Relaxed structures: MoGa2SbO8

In MoGa2SbO8, a fraction x of the Mo atoms was replaced by W. Every composition used one cell of 24 atoms with 2 of these sites, and the atoms and the lattice relaxed.

MoGa2SbO8 (Cmmm), spin-polarized, not the ground state, relaxed in PBEsol (Quantum ESPRESSO) (doubtful):
{"group": "Cmmm", "cell": {"a": 6.415, "b": 6.56, "c": 6.156}, "sites": [["Ga", "4k", 0, 0, 0.2488], ["Mo", "2b", 0, 0.5, 0], ["O", "4g", 0.2008, 0, 0], ["O", "4h", 0.19, 0, 0.5], ["O", "8n", 0, 0.3054, 0.24], ["Sb", "2c", 0, 0.5, 0.5]]}

MoWGa4Sb2O16 (Immm), relaxed in PBEsol (Quantum ESPRESSO) (doubtful: two programs disagree under PBEsol):
{"group": "Immm", "cell": {"a": 6.427, "b": 6.57, "c": 12.344}, "sites": [["Ga", "4i", 0, 0, 0.1247], ["Ga", "4i", 0, 0, 0.3758], ["Mo", "2d", 0, 0.5, 0], ["O", "4e", 0.2, 0, 0], ["O", "4f", 0.2003, 0, 0.5], ["O", "8l", 0, 0.3049, 0.1196], ["O", "8l", 0, 0.306, 0.3809], ["O", "8m", 0.1893, 0, 0.2502], ["Sb", "4j", 0, 0.5, 0.2485], ["W", "2b", 0, 0.5, 0.5]]}

WGa2SbO8 (Cmmm), relaxed in r2SCAN (VASP) (doubtful: two programs disagree under PBEsol):
{"group": "Cmmm", "cell": {"a": 6.424, "b": 6.55, "c": 6.18}, "sites": [["Ga", "4k", 0, 0, 0.2504], ["O", "4g", 0.1997, 0, 0], ["O", "4h", 0.191, 0, 0.5], ["O", "8n", 0, 0.3057, 0.2419], ["Sb", "2c", 0, 0.5, 0.5], ["W", "2b", 0, 0.5, 0]]}

WGa2SbO8 (Cmmm), relaxed in PBEsol (Quantum ESPRESSO) (doubtful: two programs disagree under PBEsol):
{"group": "Cmmm", "cell": {"a": 6.44, "b": 6.576, "c": 6.195}, "sites": [["Ga", "4k", 0, 0, 0.2491], ["O", "4g", 0.1997, 0, 0], ["O", "4h", 0.1883, 0, 0.5], ["O", "8n", 0, 0.3055, 0.2368], ["Sb", "2c", 0, 0.5, 0.5], ["W", "2b", 0, 0.5, 0]]}
